Relaxed structures from a DFT study of interstitial W in ZnTe (F-43m)

They can include metastable forms and reference structures, such as a clean host or a free molecule. Learned potentials proposed many of the starting structures, and made any amorphous part.

A periodic cell (Te27WZn27), relaxed in r2SCAN+rVV10 with forces of up to 0.29 eV/Å left:
55
Lattice="9.1221 0 -9.1221 0 9.1221 -9.1221 9.1221 9.1221 0" pbc="T T T"
Te 13.796 13.76 -16.842
Te 16.769 16.764 -16.758
Te 10.474 10.805 -16.563
Zn 12.162 9.228 -15.262
Zn 8.709 11.714 -14.818
Te 10.454 13.483 -13.871
Te 13.733 10.687 -13.755
Te 10.663 7.654 -13.738
Te 16.767 13.693 -13.735
Te 13.585 16.586 -13.681
Te 7.267 10.274 -13.369
Zn 12.155 12.195 -12.286
Zn 15.209 15.138 -12.183
Zn 9.151 8.987 -12.049
Te 10.76 4.654 -10.775
Te 13.776 7.676 -10.74
Te 10.655 10.659 -10.714
Te 16.797 10.69 -10.701
Te 13.686 13.637 -10.661
Te 7.636 13.668 -10.723
Te 10.614 16.692 -10.659
Te 7.573 7.472 -10.562
Te 4.473 10.556 -10.573
Zn 3.071 6.094 -9.16
Zn 9.177 6.072 -9.16
Zn 12.256 9.195 -9.231
Zn 9.153 12.185 -9.165
Zn 9.179 0.101 -9.126
Zn 6.195 3.076 -9.129
Zn 6.092 9.092 -9.077
W 10.716 4.587 -7.699
Te 10.728 7.677 -7.705
Te 7.638 10.653 -7.654
Te 4.565 7.573 -7.587
Te 13.741 10.657 -7.632
Te 10.666 13.686 -7.63
Te 7.777 4.372 -7.433
Zn 12.171 6.061 -6.153
Zn 9.184 9.143 -6.151
Zn 6.113 12.207 -6.157
Zn 3.083 3.06 -6.117
Zn 0.032 6.112 -6.115
Zn 6.204 6.065 -6.122
Zn 15.079 8.977 -6.132
Te 4.636 4.552 -4.609
Te 7.663 7.64 -4.627
Te 10.685 10.652 -4.608
Zn 9.154 6.056 -3.171
Zn 3.161 6.185 -3.157
Zn 0.076 3.091 -3.077
Zn 12.109 9.081 -3.066
Zn 6.167 9.205 -3.124
Zn 5.955 3.033 -2.923
Zn 3.091 3.071 -0.065
Zn 6.18 6.166 -0.121

A periodic cell (Te27WZn27, charge -2, net moment 2 μB), relaxed in r2SCAN+rVV10 with forces of up to 0.16 eV/Å left:
55
Lattice="9.1221 0 -9.1221 0 9.1221 -9.1221 9.1221 9.1221 0" pbc="T T T"
Zn 9.149 9.24 -18.144
Te 10.771 10.719 -16.691
Te 13.728 13.822 -16.638
Te 16.865 16.725 -16.648
Zn 9.322 12.344 -15.187
Zn 12.235 9.156 -15.138
Zn 7.459 8.32 -14.196
Te 10.73 7.571 -13.708
Te 13.772 10.701 -13.676
Te 16.72 13.803 -13.657
Te 10.753 13.867 -13.628
Te 13.695 16.943 -13.44
Zn 9.137 9.207 -12.347
W 6.639 9.598 -12.186
Zn 12.192 12.2 -12.179
Zn 9.092 3.133 -12.135
Zn 12.24 6.146 -12.13
Zn 15.253 9.173 -12.105
Zn 15.024 15.128 -12.072
Zn 6.167 12.253 -12.036
Te 10.709 10.638 -10.764
Te 10.663 4.641 -10.622
Te 13.715 7.672 -10.588
Te 4.413 10.524 -10.562
Te 16.737 10.718 -10.568
Te 7.351 7.488 -10.47
Zn 8.03 10.982 -10.486
Te 13.613 13.608 -10.521
Te 7.651 13.756 -10.495
Te 10.523 16.686 -10.501
Zn 12.244 3.21 -9.074
Zn 9.202 6.2 -9.081
Zn 15.243 6.189 -9.066
Zn 12.205 9.326 -9.117
Zn 6.016 3.013 -8.952
Zn 11.989 15.053 -8.991
Zn 5.888 9.016 -8.892
Te 7.528 10.651 -7.702
Te 10.486 13.368 -7.731
Te 7.657 4.662 -7.629
Te 10.666 7.749 -7.587
Te 4.419 7.438 -7.467
Te 13.756 10.509 -7.475
Zn 0.24 5.958 -6.194
Zn 12.2 12.182 -6.184
Zn 9.04 9.223 -6.104
Zn 6.169 12.223 -6.099
Zn 6.066 6.009 -5.981
Zn 12.26 6.349 -6.019
Te 7.199 2.052 -5.195
Te 7.583 7.627 -4.554
Te 10.566 10.711 -4.554
Te 4.507 4.522 -4.463
Zn 9.049 6.109 -2.99
Zn 11.87 9.111 -2.947

A periodic cell (Te27WZn27, charge -2), relaxed in r2SCAN+rVV10 with forces of up to 0.15 eV/Å left:
55
Lattice="9.1221 0 -9.1221 0 9.1221 -9.1221 9.1221 9.1221 0" pbc="T T T"
Zn 9.114 9.27 -18.085
Te 10.761 10.778 -16.688
Te 13.726 13.8 -16.667
Te 16.847 16.682 -16.66
Zn 12.148 9.189 -15.093
Te 7.405 10.976 -14.457
Zn 7.431 8.199 -14.186
Te 10.694 7.533 -13.679
Te 13.739 10.709 -13.658
Te 16.709 13.793 -13.649
Te 10.769 13.911 -13.624
Te 13.647 17.017 -13.472
Zn 9.111 9.169 -12.326
W 6.605 9.592 -12.237
Zn 6.352 12.175 -12.161
Zn 12.171 12.216 -12.159
Zn 9.097 3.136 -12.126
Zn 15.245 9.186 -12.099
Zn 15.072 15.227 -12.11
Te 10.659 10.653 -10.763
Te 10.685 4.644 -10.638
Te 13.709 7.669 -10.597
Te 16.727 10.735 -10.561
Te 13.613 13.693 -10.57
Te 4.492 10.409 -10.497
Zn 7.938 10.922 -10.459
Te 7.679 13.741 -10.522
Te 7.291 7.582 -10.42
Te 10.494 16.71 -10.448
Zn 9.216 6.264 -9.154
Zn 15.247 6.154 -9.11
Zn 12.195 9.345 -9.142
Zn 5.996 3.074 -9.001
Zn 11.963 15.045 -8.989
Zn 5.82 8.952 -8.692
Te 7.636 4.744 -7.689
Te 7.517 10.636 -7.667
Te 10.493 13.332 -7.717
Te 10.681 7.764 -7.592
Te 13.768 10.548 -7.518
Te 4.325 7.388 -7.353
Zn 3.106 3.064 -6.164
Zn 9.344 15.048 -6.204
Zn 9.311 3.397 -6.127
Zn 12.278 6.333 -6.057
Zn 9.069 9.233 -6.081
Zn 6.145 12.222 -6.086
Zn 6.081 6.015 -5.953
Te 7.592 7.645 -4.541
Te 10.59 10.719 -4.524
Te 4.599 4.456 -4.449
Zn 3.169 6.107 -3.042
Zn 9.062 6.14 -2.97
Zn 11.857 9.118 -2.875
Zn 3.162 3.163 -0.015

A periodic cell (Te27WZn27, charge -2, net moment 4 μB), relaxed in r2SCAN+rVV10 with forces of up to 0.15 eV/Å left:
55
Lattice="9.1221 0 -9.1221 0 9.1221 -9.1221 9.1221 9.1221 0" pbc="T T T"
Zn 9.158 9.173 -18.167
Te 10.721 10.673 -16.667
Te 13.667 13.761 -16.651
Te 16.829 16.789 -16.551
Zn 15.219 12.259 -15.118
Zn 7.135 8.445 -14.115
Te 10.894 7.38 -13.887
Te 13.627 16.746 -13.659
Te 13.711 10.684 -13.637
Te 10.617 13.748 -13.619
Te 16.744 13.789 -13.633
Zn 9.271 8.843 -12.661
Zn 9.107 3.084 -12.134
Zn 15.228 9.161 -12.096
Zn 12.071 12.118 -12.139
Zn 14.987 15.129 -12.118
W 7.095 9.778 -11.87
Zn 6.253 12.371 -11.91
Te 10.526 10.467 -10.873
Te 10.651 4.619 -10.616
Te 13.665 7.704 -10.559
Te 4.45 10.634 -10.636
Te 16.741 10.68 -10.569
Te 13.579 13.57 -10.58
Te 10.65 16.744 -10.567
Te 7.384 7.419 -10.489
Te 7.651 13.985 -10.404
Zn 8.112 11.354 -10.098
Zn 12.176 3.131 -9.071
Zn 9.181 6.154 -9.066
Zn 6.039 9.184 -9.053
Zn 12.106 9.352 -9.123
Zn 15.11 12.118 -8.999
Zn 12.065 15.093 -9.012
Zn 15.161 6.307 -8.934
Te 10.549 13.398 -7.78
Te 7.612 4.626 -7.648
Te 4.548 7.534 -7.605
Te 10.622 7.711 -7.587
Te 13.703 10.534 -7.505
Te 7.521 10.706 -7.539
Zn 9.282 15.027 -6.263
Zn 3.101 3.116 -6.163
Zn 9.215 3.159 -6.107
Zn 3.182 9.138 -6.096
Zn 9.083 9.214 -6.06
Zn 6.063 6.057 -6.023
Zn 12.097 6.165 -6.035
Te 7.144 2.067 -5.078
Te 7.58 7.643 -4.552
Te 10.627 10.713 -4.556
Te 4.575 4.552 -4.444
Zn 3.151 6.104 -2.96
Zn 9.097 6.189 -2.994
Zn 12.062 9.125 -3.042

A periodic cell (Te27WZn27, charge -4), relaxed in r2SCAN+rVV10 with forces of up to 0.17 eV/Å left:
55
Lattice="9.1221 0 -9.1221 0 9.1221 -9.1221 9.1221 9.1221 0" pbc="T T T"
Zn 9.184 9.244 -18.109
Te 10.853 10.74 -16.731
Te 16.882 16.718 -16.656
Te 13.731 13.842 -16.636
Zn 9.393 12.364 -15.161
Zn 12.215 9.14 -15.14
Zn 7.435 8.468 -14.274
Te 10.709 7.581 -13.681
Te 13.759 10.698 -13.671
Te 16.714 13.774 -13.652
Te 10.832 13.948 -13.65
Te 13.802 17.03 -13.295
Zn 9.075 9.252 -12.369
W 6.608 9.692 -12.258
Zn 6.174 12.19 -12.164
Zn 12.148 12.198 -12.183
Zn 9.113 3.144 -12.13
Zn 15.254 9.177 -12.093
Zn 14.961 15.032 -12.03
Te 10.68 10.643 -10.768
Te 10.665 4.665 -10.612
Te 7.245 7.538 -10.56
Te 13.698 7.687 -10.58
Te 4.478 10.416 -10.505
Te 16.755 10.714 -10.546
Zn 7.945 10.963 -10.509
Te 7.596 13.766 -10.548
Te 10.515 16.653 -10.467
Te 13.572 13.517 -10.45
Zn 9.099 6.307 -9.194
Zn 15.256 6.191 -9.078
Zn 12.153 9.344 -9.113
Zn 11.972 15.008 -8.957
Zn 6.03 2.98 -8.883
Zn 5.844 8.93 -8.815
Te 7.689 4.697 -7.678
Te 7.502 10.608 -7.682
Te 10.45 13.339 -7.691
Te 10.631 7.739 -7.611
Te 13.731 10.462 -7.453
Te 4.394 7.354 -7.392
Zn 0.222 5.953 -6.155
Zn 12.196 12.156 -6.162
Zn 9.056 9.228 -6.101
Zn 6.172 12.214 -6.117
Zn 6.111 5.954 -5.97
Zn 12.394 6.536 -5.968
Te 7.245 2.102 -5.377
Te 4.507 4.52 -4.481
Te 7.594 7.623 -4.542
Te 10.583 10.685 -4.511
Zn 3.121 6.14 -3.026
Zn 9.066 6.081 -2.987
Zn 11.883 9.089 -2.88
Zn 3.257 3.195 -0.067

A periodic cell (Te27WZn27, charge -4, net moment 2 μB), relaxed in r2SCAN+rVV10 with forces of up to 0.12 eV/Å left:
55
Lattice="9.1221 0 -9.1221 0 9.1221 -9.1221 9.1221 9.1221 0" pbc="T T T"
Zn 9.178 9.262 -18.096
Te 10.847 10.756 -16.724
Te 13.717 13.815 -16.686
Te 16.87 16.717 -16.666
Zn 9.389 12.385 -15.181
Zn 12.203 9.167 -15.113
Zn 7.415 8.414 -14.263
Te 10.708 7.567 -13.681
Te 13.762 10.722 -13.66
Te 16.702 13.808 -13.653
Te 10.77 13.913 -13.608
Te 13.719 17.054 -13.499
Zn 9.084 9.239 -12.379
W 6.595 9.642 -12.234
Zn 12.178 12.22 -12.152
Zn 9.1 3.164 -12.132
Zn 15.256 9.194 -12.094
Zn 6.242 12.168 -12.12
Zn 14.982 15.197 -12.121
Te 10.678 10.652 -10.78
Te 10.676 4.66 -10.614
Te 13.704 7.692 -10.589
Te 7.276 7.55 -10.498
Te 4.473 10.326 -10.508
Te 16.753 10.736 -10.543
Zn 7.938 10.912 -10.461
Te 13.626 13.64 -10.513
Te 7.62 13.734 -10.5
Te 10.503 16.666 -10.461
Zn 9.151 6.289 -9.18
Zn 15.242 6.179 -9.095
Zn 12.153 9.349 -9.127
Zn 11.979 15.028 -8.97
Zn 6.035 3.056 -8.919
Zn 5.84 8.905 -8.748
Te 7.501 10.611 -7.663
Te 10.477 13.342 -7.694
Te 7.707 4.72 -7.649
Te 10.65 7.747 -7.597
Te 13.732 10.524 -7.499
Te 4.373 7.346 -7.343
Zn 9.339 15.076 -6.174
Zn 9.053 9.218 -6.089
Zn 6.155 12.236 -6.117
Zn 12.199 12.163 -6.141
Zn 12.318 6.367 -6.013
Zn 6.11 5.953 -5.939
Te 7.284 2.049 -5.356
Te 7.591 7.625 -4.525
Te 10.573 10.7 -4.508
Te 4.542 4.482 -4.438
Zn 3.133 6.13 -3.024
Zn 9.033 6.076 -2.957
Zn 11.877 9.045 -2.923
Zn 3.262 3.156 -0.104

A periodic cell (Te27WZn27, charge -3, net moment 1 μB), relaxed in r2SCAN+rVV10 with forces of up to 0.14 eV/Å left:
55
Lattice="9.1221 0 -9.1221 0 9.1221 -9.1221 9.1221 9.1221 0" pbc="T T T"
Zn 9.152 9.254 -18.092
Te 10.82 10.749 -16.711
Te 13.734 13.826 -16.659
Te 16.862 16.704 -16.655
Zn 9.381 12.412 -15.19
Zn 12.197 9.157 -15.12
Zn 7.404 8.383 -14.247
Te 10.703 7.566 -13.686
Te 13.759 10.702 -13.665
Te 16.712 13.79 -13.647
Te 10.804 13.929 -13.628
Te 13.695 16.963 -13.394
Zn 9.078 9.232 -12.387
W 6.589 9.648 -12.239
Zn 6.265 12.19 -12.155
Zn 12.183 12.21 -12.165
Zn 9.104 3.135 -12.128
Zn 15.257 9.179 -12.094
Zn 15.036 15.127 -12.051
Te 10.663 10.656 -10.79
Te 10.669 4.659 -10.629
Te 13.701 7.68 -10.596
Te 7.288 7.568 -10.481
Te 4.465 10.418 -10.49
Te 16.746 10.721 -10.547
Zn 7.935 10.945 -10.489
Te 13.614 13.603 -10.498
Te 7.638 13.757 -10.527
Te 10.508 16.677 -10.451
Zn 9.155 6.27 -9.159
Zn 15.254 6.186 -9.099
Zn 12.161 9.351 -9.149
Zn 11.977 15.028 -8.968
Zn 6.023 3.017 -8.922
Zn 5.83 8.944 -8.759
Te 7.685 4.7 -7.665
Te 7.508 10.625 -7.674
Te 10.471 13.34 -7.706
Te 10.655 7.754 -7.603
Te 13.728 10.498 -7.493
Te 4.377 7.364 -7.37
Zn 0.228 5.95 -6.179
Zn 12.207 12.173 -6.165
Zn 9.058 9.229 -6.088
Zn 6.162 12.222 -6.097
Zn 6.105 5.966 -5.961
Zn 12.312 6.407 -6.034
Te 7.297 2.028 -5.374
Te 4.547 4.487 -4.46
Te 7.593 7.626 -4.542
Te 10.588 10.696 -4.516
Zn 3.139 6.128 -3.039
Zn 9.061 6.114 -2.97
Zn 11.873 9.095 -2.876
Zn 3.196 3.185 -0.043

A periodic cell (Te27WZn27, charge -3, net moment 3 μB), relaxed in r2SCAN+rVV10 with forces of up to 0.14 eV/Å left:
55
Lattice="9.1221 0 -9.1221 0 9.1221 -9.1221 9.1221 9.1221 0" pbc="T T T"
Zn 9.164 9.239 -18.155
Te 10.776 10.72 -16.7
Te 13.691 13.813 -16.656
Te 16.867 16.738 -16.655
Zn 9.297 12.299 -15.18
Zn 12.233 9.164 -15.141
Zn 7.501 8.35 -14.199
Te 10.743 7.561 -13.71
Te 13.76 10.719 -13.676
Te 16.709 13.819 -13.672
Te 10.69 13.825 -13.623
Te 13.738 17.059 -13.548
Zn 9.156 9.205 -12.331
W 6.662 9.59 -12.173
Zn 12.169 12.206 -12.176
Zn 14.954 15.195 -12.161
Zn 9.089 3.162 -12.138
Zn 12.245 6.144 -12.116
Zn 15.246 9.194 -12.107
Zn 6.222 12.221 -11.973
Te 10.739 10.616 -10.755
Te 10.662 4.651 -10.611
Te 13.721 7.683 -10.579
Te 4.414 10.464 -10.591
Te 16.735 10.739 -10.564
Te 13.603 13.643 -10.554
Te 7.325 7.448 -10.495
Te 10.522 16.677 -10.524
Zn 8.06 10.933 -10.447
Te 7.669 13.748 -10.438
Zn 12.282 3.176 -9.12
Zn 9.187 6.226 -9.092
Zn 15.23 6.18 -9.055
Zn 12.191 9.301 -9.087
Zn 6.006 3.064 -8.962
Zn 11.995 15.063 -8.996
Zn 5.906 9.005 -8.911
Te 7.525 10.641 -7.683
Te 10.513 13.372 -7.714
Te 7.663 4.675 -7.622
Te 10.659 7.726 -7.571
Te 4.428 7.441 -7.464
Te 13.748 10.544 -7.493
Zn 9.351 15.081 -6.196
Zn 3.093 3.071 -6.142
Zn 9.043 9.215 -6.103
Zn 6.153 12.237 -6.119
Zn 6.062 6.003 -5.968
Zn 12.261 6.318 -5.954
Te 7.166 2.052 -5.193
Te 7.576 7.627 -4.541
Te 10.556 10.724 -4.547
Te 4.539 4.512 -4.413
Zn 9.016 6.074 -2.978
Zn 11.882 9.074 -2.993

A periodic cell (Te27WZn27, charge -1, net moment 3 μB), relaxed in r2SCAN+rVV10 with forces of up to 0.18 eV/Å left:
55
Lattice="9.1221 0 -9.1221 0 9.1221 -9.1221 9.1221 9.1221 0" pbc="T T T"
Zn 9.18 9.198 -18.178
Te 10.744 10.689 -16.674
Te 13.726 13.799 -16.607
Te 16.879 16.73 -16.611
Zn 15.267 12.219 -15.15
Zn 7.279 8.553 -14.285
Te 10.783 7.441 -13.813
Te 13.737 10.676 -13.65
Te 10.703 13.826 -13.628
Te 16.759 13.759 -13.631
Te 13.791 16.856 -13.547
Zn 9.132 8.882 -12.515
Zn 12.108 12.139 -12.168
Zn 9.122 3.075 -12.118
Zn 12.238 6.14 -12.092
Zn 15.239 9.159 -12.095
Zn 15.071 15.102 -12.063
W 6.744 9.722 -12.024
Te 10.529 10.495 -10.89
Te 10.659 4.625 -10.612
Te 13.68 7.692 -10.57
Te 16.744 10.682 -10.564
Te 13.599 13.578 -10.571
Te 10.629 16.72 -10.564
Te 4.456 10.6 -10.517
Te 7.641 13.866 -10.463
Te 7.406 7.495 -10.449
Zn 8.025 11.185 -10.29
Zn 12.125 9.35 -9.145
Zn 6.012 3.007 -8.994
Zn 12.186 3.228 -9.007
Zn 9.23 6.169 -9.038
Zn 15.187 6.248 -9
Zn 12.02 15.051 -9.023
Zn 5.948 9.058 -8.883
Te 10.505 13.351 -7.798
Te 7.628 4.654 -7.646
Te 10.672 7.736 -7.565
Te 7.543 10.672 -7.622
Te 4.453 7.454 -7.521
Te 13.727 10.526 -7.52
Zn 12.197 12.196 -6.203
Zn 9.321 14.993 -6.238
Zn 9.296 3.23 -6.12
Zn 9.076 9.208 -6.064
Zn 6.069 6.04 -5.998
Zn 12.218 6.279 -6.011
Zn 3.133 9.137 -6.04
Te 7.167 2.135 -5.107
Te 7.579 7.635 -4.551
Te 4.485 4.565 -4.485
Te 10.631 10.697 -4.548
Zn 9.082 6.159 -2.998
Zn 12.047 9.148 -2.994
Zn 6.112 3.277 -2.864

A periodic cell (Te27WZn27, charge -1, net moment 1 μB), relaxed in r2SCAN+rVV10 with forces of up to 0.19 eV/Å left:
55
Lattice="9.1221 0 -9.1221 0 9.1221 -9.1221 9.1221 9.1221 0" pbc="T T T"
Zn 15.262 15.252 -18.208
Te 10.724 10.727 -16.691
Te 13.719 13.792 -16.659
Te 16.825 16.724 -16.66
Zn 15.27 12.236 -15.207
Zn 12.175 9.191 -15.101
Te 7.319 10.989 -14.261
Zn 7.566 8.056 -14.103
Te 10.727 7.536 -13.683
Te 13.742 10.719 -13.667
Te 16.71 13.835 -13.66
Te 10.711 13.846 -13.631
Te 13.639 17.048 -13.54
Zn 9.189 9.141 -12.242
W 6.663 9.458 -12.195
Zn 12.172 12.214 -12.163
Zn 9.078 3.154 -12.137
Zn 15.238 9.192 -12.116
Zn 6.212 12.202 -12.071
Zn 15.067 15.302 -12.136
Te 10.714 10.642 -10.703
Te 10.688 4.627 -10.638
Te 13.746 7.662 -10.582
Te 4.472 10.485 -10.576
Te 16.71 10.749 -10.588
Te 13.614 13.735 -10.611
Zn 8.008 10.925 -10.472
Te 7.682 13.704 -10.52
Te 10.493 16.721 -10.512
Te 7.348 7.509 -10.345
Zn 12.225 3.175 -9.075
Zn 9.277 6.179 -9.064
Zn 12.252 9.296 -9.093
Zn 9.097 0.135 -9.03
Zn 5.976 3.094 -9.044
Zn 11.962 15.079 -9.029
Zn 5.856 9.016 -8.751
Te 10.494 13.374 -7.753
Te 7.614 4.696 -7.654
Te 7.535 10.674 -7.69
Te 10.696 7.754 -7.561
Te 13.793 10.593 -7.5
Te 4.343 7.443 -7.425
Zn 9.28 3.315 -6.153
Zn 12.199 12.209 -6.185
Zn 9.348 15.081 -6.234
Zn 9.051 9.237 -6.099
Zn 6.057 6.051 -5.979
Zn 12.245 6.275 -6.028
Te 7.576 7.652 -4.561
Te 10.554 10.754 -4.561
Te 4.557 4.495 -4.47
Zn 3.174 6.122 -3.002
Zn 9.032 6.128 -3.001
Zn 11.842 9.151 -2.949

A periodic cell (Te64WZn64, charge +2, net moment 2 μB), relaxed in r2SCAN+rVV10:
129
Lattice="-12.1628 0 12.1628 0 12.1628 12.1628 -12.1628 12.1628 0" pbc="T T T"
Zn -0.018 0.024 0.022
Zn -3.019 3.026 0.022
Zn -6.041 6.047 0.015
Zn -9.154 9.169 0.014
Zn -3.02 0.021 3.025
Zn -0.019 3.026 3.023
Zn -6.067 3.057 3.04
Zn -3.039 6.075 3.05
Zn -12.156 9.138 3.044
Zn -9.117 6.094 3.055
Zn -6.086 9.123 3.055
Zn -9.132 12.168 3.051
Te -4.564 4.57 4.568
Te -7.6 7.605 4.566
Te -10.636 10.639 4.567
Te -13.681 13.686 4.568
Zn -6.019 0.062 6.028
Zn -9.118 3.064 6.088
Zn -3.034 3.06 6.072
Zn -12.146 6.095 6.085
Zn -6.081 6.095 6.087
Zn -0.001 6.051 6.053
Zn -9.117 9.126 6.085
Zn -3.051 9.124 6.091
Zn -15.189 9.167 6.052
Zn -12.149 12.173 6.073
Zn -6.083 12.156 6.09
Te -7.599 4.57 7.603
Te -10.636 7.605 7.603
Te -4.561 7.606 7.605
Te -13.676 10.641 7.601
Te -7.599 10.642 7.604
Te -16.717 13.7 7.609
Te -10.621 13.691 7.603
Te -13.676 16.74 7.608
Zn -12.162 3.055 9.135
Zn -6.084 3.066 9.12
Zn -9.117 6.089 9.122
Zn -3.05 6.096 9.122
Zn -12.149 9.123 9.117
Zn -6.082 9.126 9.12
Zn -18.218 9.231 9.139
Zn -15.199 12.167 9.102
Zn -9.113 12.156 9.12
Zn -3.043 12.163 9.134
Zn -12.199 15.164 9.095
Zn -9.175 0.055 9.18
Zn -15.186 6.044 9.164
Zn -9.246 18.133 9.277
Te -10.636 4.569 10.64
Te -13.678 7.602 10.638
Te -7.599 7.605 10.641
Te -10.636 10.64 10.64
Te -4.563 10.638 10.64
Te -19.762 13.7 10.646
Te -13.695 13.667 10.649
Te -7.593 13.691 10.629
Te -16.722 16.734 10.644
Te -13.67 19.771 10.631
Te -16.714 10.645 10.653
Te -10.713 16.639 10.709
Zn -9.131 3.062 12.171
Zn -12.151 6.08 12.167
Zn -6.081 6.098 12.152
Zn -15.194 9.102 12.172
Zn -9.112 9.125 12.152
Zn -3.041 9.136 12.159
Zn -18.269 12.171 12.164
Zn -12.155 12.155 12.158
Zn -6.066 12.168 12.159
Zn -15.212 15.21 12.158
Zn -9.09 15.172 12.195
Zn -12.185 18.273 12.188
Te -13.68 4.569 13.685
Te -16.729 7.602 13.688
Te -10.623 7.605 13.691
Te -19.764 10.64 13.688
Te -13.687 10.642 13.68
Te -7.596 10.635 13.688
Te -22.799 13.686 13.686
Te -16.721 13.667 13.671
Te -10.646 13.677 13.691
Te -4.562 13.685 13.686
Te -19.759 16.745 13.691
Te -13.682 16.718 13.684
Te -7.602 16.736 13.684
Te -16.734 19.771 13.695
Te -10.631 19.768 13.681
Te -13.682 22.802 13.684
Zn -12.186 9.098 15.181
Zn -6.056 9.161 15.212
Zn -15.209 12.159 15.21
Zn -9.094 12.181 15.192
Zn -18.275 15.167 15.166
Zn -12.156 15.213 15.212
Zn -21.315 18.215 15.208
Zn -15.177 18.274 15.181
Te -13.678 7.603 16.741
Te -16.726 10.641 16.73
Te -10.679 10.666 16.684
Te -19.765 13.689 16.743
Te -13.676 13.676 16.722
Te -7.603 13.699 16.723
Te -16.657 16.639 16.653
Te -22.818 16.712 16.713
Te -10.64 16.731 16.726
Te -13.683 19.769 16.734
Te -16.711 22.821 16.718
Te -19.752 19.743 16.811
Zn -18.088 18.131 18.123
Zn -9.173 9.278 18.202
Zn -21.306 15.223 18.223
Zn -12.171 12.18 18.268
Zn -15.169 15.174 18.278
Te -16.754 19.729 19.741
Te -19.778 22.877 19.749
Te -13.675 10.634 19.767
Te -16.735 13.69 19.772
Te -10.643 13.696 19.764
Te -13.679 16.736 19.764
Te -19.764 16.831 19.766
Te -22.722 19.741 19.778
W -19.754 19.789 19.774
Zn -12.153 9.16 21.309
Zn -18.221 15.226 21.307
Te -13.681 13.685 22.803
Te -16.708 16.712 22.823
Te -19.787 19.733 22.769
Te -22.814 22.821 22.819

A periodic cell (Te64WZn64), relaxed in r2SCAN+rVV10:
129
Lattice="-12.1628 0 12.1628 0 12.1628 12.1628 -12.1628 12.1628 0" pbc="T T T"
Zn -0.009 0.01 0.01
Zn -3.036 3.037 0.007
Zn -3.035 0.007 3.036
Zn -6.082 3.042 3.043
Zn -0.006 3.037 3.037
Zn -9.122 6.084 3.041
Zn -3.043 6.081 3.044
Zn -12.162 9.118 3.042
Zn -6.085 9.121 3.039
Zn -9.121 12.159 3.043
Te -4.562 4.559 4.563
Te -7.601 7.599 4.562
Te -10.643 10.638 4.563
Te -13.682 13.681 4.565
Zn -9.121 3.039 6.084
Zn -3.042 3.042 6.083
Zn -12.164 6.083 6.082
Zn -6.082 6.082 6.082
Zn -9.123 9.122 6.08
Zn -3.039 9.12 6.084
Zn -12.162 12.16 6.085
Zn -6.084 12.163 6.083
Te -7.601 4.559 7.602
Te -10.642 7.599 7.602
Te -4.561 7.599 7.602
Te -13.685 10.635 7.597
Te -7.602 10.639 7.602
Te -16.726 13.68 7.6
Te -10.638 13.682 7.597
Te -13.682 16.724 7.6
Zn -12.161 3.042 9.12
Zn -6.084 3.04 9.121
Zn -9.122 6.08 9.121
Zn -3.041 6.083 9.121
Zn -18.23 9.143 9.138
Zn -12.166 9.12 9.12
Zn -6.081 9.121 9.122
Zn -15.207 12.157 9.113
Zn -9.122 12.164 9.121
Zn -3.043 12.159 9.121
Zn -12.164 15.199 9.113
Zn -9.153 18.219 9.152
Te -10.641 4.559 10.642
Te -13.686 7.594 10.637
Te -7.602 7.599 10.643
Te -16.728 10.631 10.638
Te -10.64 10.636 10.64
Te -4.562 10.638 10.643
Te -19.767 13.679 10.639
Te -13.685 13.678 10.643
Te -7.597 13.681 10.638
Te -16.726 16.723 10.641
Te -10.647 16.714 10.647
Te -13.683 19.764 10.64
Zn -9.12 3.042 12.16
Zn -12.161 6.083 12.16
Zn -6.083 6.083 12.164
Zn -15.206 9.111 12.16
Zn -9.121 9.121 12.165
Zn -3.042 9.118 12.161
Zn -18.256 12.156 12.159
Zn -12.162 12.157 12.161
Zn -6.084 12.161 12.161
Zn -15.207 15.203 12.162
Zn -9.114 15.2 12.163
Zn -12.164 18.253 12.164
Zn -9.142 21.296 12.153
Te -13.683 4.563 13.684
Te -16.729 7.594 13.682
Te -10.637 7.594 13.685
Te -19.77 10.634 13.683
Te -13.684 10.636 13.683
Te -7.597 10.635 13.685
Te -22.802 13.682 13.686
Te -16.727 13.676 13.68
Te -10.642 13.678 13.685
Te -4.564 13.681 13.683
Te -19.767 16.724 13.684
Te -13.683 16.72 13.684
Te -7.599 16.724 13.684
Te -16.726 19.765 13.684
Te -10.641 19.765 13.684
Te -13.684 22.8 13.685
Zn -12.162 9.11 15.204
Zn -15.206 12.16 15.205
Zn -9.114 12.156 15.206
Zn -18.254 15.199 15.202
Zn -12.162 15.203 15.206
Zn -21.293 18.231 15.218
Zn -15.204 18.251 15.203
Zn -18.227 21.296 15.215
Te -13.681 7.593 16.73
Te -16.726 10.637 16.727
Te -10.638 10.629 16.727
Te -19.77 13.681 16.729
Te -13.68 13.676 16.727
Te -7.599 13.68 16.727
Te -22.812 16.717 16.719
Te -16.719 16.712 16.719
Te -10.64 16.723 16.727
Te -19.754 19.759 16.71
Te -13.684 19.765 16.727
Te -16.718 22.812 16.719
Zn -9.136 9.137 18.223
Zn -21.296 15.219 18.234
Zn -24.31 18.231 18.24
Zn -18.216 18.214 18.214
Zn -15.218 21.294 18.229
Zn -18.231 24.317 18.233
Zn -12.159 12.155 18.254
Zn -15.202 15.199 18.252
Te -13.681 10.634 19.771
Te -16.729 13.681 19.77
Te -10.639 13.679 19.768
Te -19.765 16.716 19.764
Te -13.684 16.724 19.768
Te -22.816 19.764 19.772
W -19.766 19.766 19.766
Te -16.715 19.761 19.756
Te -19.767 22.819 19.762
Zn -18.235 15.219 21.295
Zn -15.221 18.231 21.291
Zn -24.313 21.295 21.303
Zn -21.298 24.315 21.298
Te -13.685 13.682 22.803
Te -16.719 16.717 22.812
Te -19.776 19.763 22.819
Te -22.814 22.814 22.815
Zn -18.239 18.231 24.312
